Relaxed structures: SiGe3O8

A uniaxial stress strained SiGe3O8 along [010]. Positive strain is tensile. Indices refer to the conventional cell of the ordered crystal (C2). On the tetragonal axes of the simpler crystal in which Ge and Si aren't told apart, [010] is of the type <110>. The atoms and the rest of the lattice relaxed, so that the only stress is the imposed one.

SiGe3O8 (C2), -2% uniaxial strain along [010], relaxed in r2SCAN (VASP):
{"group": "C2", "cell": {"a": 7.083, "b": 6.902, "c": 7.041, "beta": 90.01}, "sites": [["Ge", "2a", 0, 0.8244, 0], ["Ge", "4c", 0.1785, 0.4989, 0.255], ["O", "4c", 0.0282, 0.6948, 0.2114], ["O", "4c", 0.0373, 0.3006, 0.3101], ["O", "4c", 0.1819, 0.038, 0.5455], ["O", "4c", 0.1987, 0.9689, 0.9584], ["Si", "2b", 0, 0.1729, 0.5]]}

SiGe3O8 (C2), -2% uniaxial strain along [010], relaxed in PBEsol (VASP):
{"group": "C2", "cell": {"a": 7.097, "b": 6.915, "c": 7.105, "beta": 90.01}, "sites": [["Ge", "2b", 0, 0.178, 0.5], ["Ge", "4c", 0.1805, 0.501, 0.2454], ["O", "4c", 0.0289, 0.3058, 0.289], ["O", "4c", 0.038, 0.6985, 0.1901], ["O", "4c", 0.1819, 0.9612, 0.954], ["O", "4c", 0.1981, 0.032, 0.5419], ["Si", "2a", 0, 0.8249, 0]]}

SiGe3O8 (C2), -1% uniaxial strain along [010], relaxed in r2SCAN (VASP):
{"group": "C2", "cell": {"a": 7.063, "b": 6.972, "c": 7.033, "beta": 90.0}, "sites": [["Ge", "2b", 0, 0.1774, 0.5], ["Ge", "4c", 0.1785, 0.5011, 0.2452], ["O", "4c", 0.0281, 0.3069, 0.2891], ["O", "4c", 0.038, 0.698, 0.1895], ["O", "4c", 0.1817, 0.9595, 0.954], ["O", "4c", 0.1985, 0.0332, 0.5415], ["Si", "2a", 0, 0.8251, 0]]}

SiGe3O8 (C2), -1% uniaxial strain along [010], relaxed in PBEsol (VASP):
{"group": "C2", "cell": {"a": 7.079, "b": 6.986, "c": 7.096, "beta": 90.02}, "sites": [["Ge", "2b", 0, 0.1797, 0.5], ["Ge", "4c", 0.1805, 0.501, 0.2455], ["O", "4c", 0.0289, 0.3076, 0.2895], ["O", "4c", 0.0387, 0.6971, 0.1897], ["O", "4c", 0.1816, 0.9588, 0.9536], ["O", "4c", 0.1978, 0.0341, 0.5418], ["Si", "2a", 0, 0.823, 0]]}

SiGe3O8 (C2), +1% uniaxial strain along [010], relaxed in r2SCAN (VASP):
{"group": "C2", "cell": {"a": 7.028, "b": 7.113, "c": 7.014, "beta": 90.02}, "sites": [["Ge", "2b", 0, 0.1809, 0.5], ["Ge", "4c", 0.1784, 0.5011, 0.2454], ["O", "4c", 0.0281, 0.3103, 0.2901], ["O", "4c", 0.0392, 0.6954, 0.1888], ["O", "4c", 0.1813, 0.9547, 0.9532], ["O", "4c", 0.1979, 0.0373, 0.5415], ["Si", "2a", 0, 0.8215, 0]]}

SiGe3O8 (C2), +1% uniaxial strain along [010], relaxed in PBEsol (VASP):
{"group": "C2", "cell": {"a": 7.052, "b": 7.127, "c": 7.081, "beta": 90.06}, "sites": [["Ge", "2b", 0, 0.1834, 0.5], ["Ge", "4c", 0.181, 0.501, 0.2459], ["O", "4c", 0.0293, 0.3111, 0.2907], ["O", "4c", 0.0406, 0.6943, 0.1887], ["O", "4c", 0.1809, 0.9537, 0.9523], ["O", "4c", 0.197, 0.0385, 0.5419], ["Si", "2a", 0, 0.8192, 0]]}

SiGe3O8 (C2), +2% uniaxial strain along [010], relaxed in r2SCAN (VASP):
{"group": "C2", "cell": {"a": 7.013, "b": 7.183, "c": 7.007, "beta": 90.03}, "sites": [["Ge", "2b", 0, 0.1827, 0.5], ["Ge", "4c", 0.1786, 0.5011, 0.2456], ["O", "4c", 0.0282, 0.312, 0.2907], ["O", "4c", 0.0401, 0.694, 0.1883], ["O", "4c", 0.181, 0.9523, 0.9525], ["O", "4c", 0.1975, 0.0394, 0.5416], ["Si", "2a", 0, 0.8196, 0]]}

SiGe3O8 (C2), +2% uniaxial strain along [010], relaxed in PBEsol (VASP):
{"group": "C2", "cell": {"a": 7.04, "b": 7.198, "c": 7.075, "beta": 90.07}, "sites": [["Ge", "2b", 0, 0.1853, 0.5], ["Ge", "4c", 0.1814, 0.501, 0.246], ["O", "4c", 0.0296, 0.3129, 0.2913], ["O", "4c", 0.0417, 0.6928, 0.1881], ["O", "4c", 0.1804, 0.9512, 0.9516], ["O", "4c", 0.1966, 0.0409, 0.5419], ["Si", "2a", 0, 0.8172, 0]]}

SiGe3O8 (C2), +2% uniaxial strain along [010], other dimensions held, relaxed in r2SCAN (VASP):
{"group": "C2", "cell": {"a": 7.048, "b": 7.183, "c": 7.026, "beta": 90.05}, "sites": [["Ge", "2b", 0, 0.1836, 0.5], ["Ge", "4c", 0.1802, 0.5011, 0.2457], ["O", "4c", 0.0298, 0.3127, 0.2914], ["O", "4c", 0.0419, 0.6933, 0.1874], ["O", "4c", 0.1798, 0.9514, 0.9514], ["O", "4c", 0.1964, 0.0404, 0.5423], ["Si", "2a", 0, 0.8187, 0]]}

SiGe3O8 (C2), +2% uniaxial strain along [010], other dimensions held, relaxed in PBEsol (VASP):
{"group": "C2", "cell": {"a": 7.065, "b": 7.198, "c": 7.09, "beta": 90.04}, "sites": [["Ge", "2b", 0, 0.1858, 0.5], ["Ge", "4c", 0.1824, 0.501, 0.2461], ["O", "4c", 0.0308, 0.3133, 0.2919], ["O", "4c", 0.0428, 0.6923, 0.1875], ["O", "4c", 0.1796, 0.9505, 0.9507], ["O", "4c", 0.1959, 0.0416, 0.5426], ["Si", "2a", 0, 0.8166, 0]]}
